Relaxed structures: Cu

Superlattices of Cu and Co were built with (001) interfaces. Each has n planes of Cu and then n of Co, and n was varied. Each stands free: its atoms and lattice relaxed, so the two kinds of layer share one in-plane lattice. The two pure crystals are given unstrained, in the same structure.

CoCu (P4/nmm), 2 + 2 superlattice, spin-polarized, relaxed in PBE (VASP):
{"group": "P4/nmm", "origin": 2, "cell": {"a": 2.545, "c": 7.076}, "sites": [["Co", "2c", 0.25, 0.25, 0.112], ["Cu", "2c", 0.25, 0.25, 0.6296]]}

CoCu (P4/mmm), 3 + 3 superlattice, spin-polarized, relaxed in PBE (VASP):
{"group": "P4/mmm", "cell": {"a": 2.511, "c": 10.884}, "sites": [["Co", "1c", 0.5, 0.5, 0], ["Co", "2g", 0, 0, 0.1573], ["Cu", "1b", 0, 0, 0.5], ["Cu", "2h", 0.5, 0.5, 0.3278]]}
